Tetragonal Hf3Ir2Cu from first principles

This crystal was built from Hf3Co2Cu (P4/mmm) by replacing Co by Ir.

How was it computed?
r2SCAN: meta-GGA DFT (our DFT code), gave the structure
HSE06: hybrid DFT (our DFT code), relaxed for itself
PBEsol: plane-wave DFT (our DFT code), relaxed for itself
SevenNet-l3i5: machine-learned potential, relaxed for itself

Computing times, on virtual CPUs of a shared AMD EPYC server
Method | k-points | One run
r2SCAN (our DFT code) | 13×13×4 | 58 s on 1 CPU
r2SCAN (VASP) | 13×13×4 | not given
PBEsol (our DFT code) | 13×13×4 | 41 s on 1 CPU
LAK (VASP) | 13×13×4 | not given
MS-PBEl (VASP) | 13×13×4 | not given
HSE06 (our DFT code) | 11×11×3 | 34 s on 6 CPUs
SevenNet-l3i5 | n/a | under 1 s on 1 CPU
One run is the wall time to compute the 6-atom cell from scratch, at fixed geometry with those k-points, plus any analysis of its bands, orbitals and charges, which differs between methods.

A machine-learned potential finds that this structure, once disturbed, distorts and gains at least 16 meV per atom. HSE06 tends to make a metal's bands too wide and its moments too large, so a GGA is often nearer to measurement. The density of states is a broadened average over interpolated bands, and can be 20% or more from the value at the Fermi level itself.

Where are the atoms?
data_Hf3Ir2Cu
_symmetry_space_group_name_H-M 'P4/mmm'
_symmetry_Int_Tables_number 123
_cell_length_a 3.281
_cell_length_b 3.281
_cell_length_c 9.567
_cell_angle_alpha 90
_cell_angle_beta 90
_cell_angle_gamma 90
loop_
_atom_site_label
_atom_site_fract_x
_atom_site_fract_y
_atom_site_fract_z
Ir1 0.5 0.5 0.167
Cu1 0.5 0.5 0.5
Hf1 0 0 0
Hf2 0 0 0.3346

What is known of its stability?
At 0 K, r2SCAN finds no imaginary vibration at the zone centre, though SevenNet-l3i5 finds it unstable, with imaginary vibration in a supercell of 24 atoms (down to 63i cm⁻¹).

What does the calculation predict?
Property | r2SCAN | HSE06 | PBEsol | SevenNet-l3i5
Formation energy (eV/atom) | −0.705 | −0.724 | −0.639 | −0.699
Volume per atom (Å³) | 17.17 | 17.29 | 16.85 | 17.38
Bulk modulus (GPa) | n/a | 182 | 190 | 167
Density of states at E_F (states/eV per atom) | 0.62 | 0.52 | 0.64 | n/a
Highest phonon at Γ (cm⁻¹) | 164 | n/a | 163 | 138

It has no band gap in r2SCAN, and the states at the Fermi level are mainly Hf d and Ir d. It has none in HSE06 either.